Computed properties of W6Ag (C2/m)

The starting structure is that of W (Im-3m), with 1/7 of the W replaced by Ag in one ordered arrangement.

Method
Structure relaxed by r2SCAN in our DFT code. Also run on that structure: the hybrid HSE06 (our DFT code). Relaxed separately: PBEsol (our DFT code) and the machine-learned potential PET-OMat-S.

Computing times, on virtual CPUs of a shared AMD EPYC server
Method | k-points | One run
r2SCAN (our DFT code) | 10×10×8 | 2.3 min on 1 CPU
r2SCAN (VASP) | 10×10×8 | not given
PBEsol (our DFT code) | 10×10×8 | 91 s on 1 CPU
r2SCAN-L (VASP) | 10×10×8 | not given
r2SCAN+rVV10 (VASP) | 10×10×8 | not given
OFR2 (VASP) | 10×10×8 | not given
HSE06 (our DFT code) | 10×10×8 | 46 s on 12 CPUs
PET-OMat-S | n/a | under 1 s on 1 CPU
One run is the wall time to compute the 7-atom cell from scratch, at fixed geometry with those k-points, plus any analysis of its bands, orbitals and charges, which differs between methods.

HSE06 tends to make a metal's bands too wide and its moments too large, so a GGA is often nearer to measurement. The density of states is a broadened average over interpolated bands, and can be 20% or more from the value at the Fermi level itself.

Structure
data_W6Ag
_symmetry_space_group_name_H-M 'C2/m'
_symmetry_Int_Tables_number 12
_cell_length_a 9.49
_cell_length_b 4.498
_cell_length_c 5.296
_cell_angle_alpha 90
_cell_angle_beta 95.88
_cell_angle_gamma 90
loop_
_atom_site_label
_atom_site_fract_x
_atom_site_fract_y
_atom_site_fract_z
Ag1 0 0.5 0
W1 0.0766 0 0.2919
W2 0.3569 0 0.4386
W3 0.7939 0 0.139

Properties
Formation energy (eV/atom): r2SCAN gives 0.370, PBEsol gives 0.333, PET-OMat-S gives 0.338
Volume per atom (Å³): r2SCAN gives 16.06, PBEsol gives 15.82, PET-OMat-S gives 16.32
Bulk modulus (GPa): PBEsol gives 290, PET-OMat-S gives 262
Density of states at E_F (states/eV per atom): r2SCAN gives 0.49, HSE06 gives 0.38, PBEsol gives 0.55
Shear modulus (GPa): PBEsol gives 110, PET-OMat-S gives 96
Debye temperature from elasticity (K): PBEsol gives 328, PET-OMat-S gives 308
Highest phonon at Γ (cm⁻¹): PBEsol gives 206, PET-OMat-S gives 199

It has no band gap in r2SCAN, and the states at the Fermi level are mainly W d. It has none in HSE06 either.

Stability
At 0 K, PBEsol finds no imaginary vibration at the zone centre. In r2SCAN it is unstable against its elements.